Orthorhombic Ta3Nb4N7 from first principles

The starting structure is that of NbN (P-6m2), with 3/7 of the Nb replaced by Ta in one ordered arrangement.

Our DFT code relaxed the cell in r2SCAN, with our DFT code's soft PAW datasets, plane waves to 500 eV, Gaussian smearing of 0.1 eV. That geometry also served for the hybrid HSE12 (our DFT code). A copy was also relaxed with PBEsol (our DFT code) and the machine-learned potential PET-MAD-S 1.6.

Computing times, on virtual CPUs of a shared AMD EPYC server
Method | k-points | One run
r2SCAN (our DFT code) | 11×10×10 | 4.1 min on 2 CPUs
r2SCAN (VASP) | 11×10×10 | not given
PBEsol (our DFT code) | 11×10×10 | 99 s on 2 CPUs
r2SCAN+SOC (our DFT code) | 11×10×10 | 4.8 min on 8 CPUs
HSE12 (our DFT code) | 10×10×10 | 2 min on 16 CPUs
HSE06 (our DFT code) | 10×10×10 | 1.9 min on 16 CPUs
PET-MAD-S 1.6 | n/a | under 1 s on 1 CPU
One run is the wall time to compute the 14-atom cell from scratch, at fixed geometry with those k-points, plus any analysis of its bands, orbitals and charges, which differs between methods.

HSE12 tends to make a metal's bands too wide and its moments too large, so a GGA is often nearer to measurement. HSE12 is a refit of the screened hybrid HSE06, with more exact exchange. The density of states is a broadened average over interpolated bands, and can be 20% or more from the value at the Fermi level itself.

The crystal is orthorhombic (Amm2). Its primitive cell in POSCAR format:
Ta3Nb4N7
1.0
-2.8799 0 0
0 2.9456 0
0 -1.4728 -17.8654
N Nb Ta
7 4 3
Direct
0 0.9517 0.9033
0 0.3816 0.7632
0 0.8088 0.6177
0 0.2388 0.4776
0 0.666 0.3321
0 0.0959 0.1919
0 0.5238 0.0475
0.5 0.4761 0.9522
0.5 0.3332 0.6664
0.5 0.1904 0.3807
0.5 0.0475 0.095
0.5 0.9049 0.8098
0.5 0.7621 0.5241
0.5 0.6193 0.2385

At 0 K, PET-MAD-S 1.6 finds no imaginary vibration in a supercell of 56 atoms.

Formation energy (eV/atom): r2SCAN gives −1.337, PBEsol gives −1.335, PET-MAD-S 1.6 gives −1.367
Bulk modulus (GPa): PET-MAD-S 1.6 gives 271
Density of states within 0.4 eV of E_F (states/eV per atom): r2SCAN gives 0.09, PBEsol gives 0.13, HSE12 gives 0.03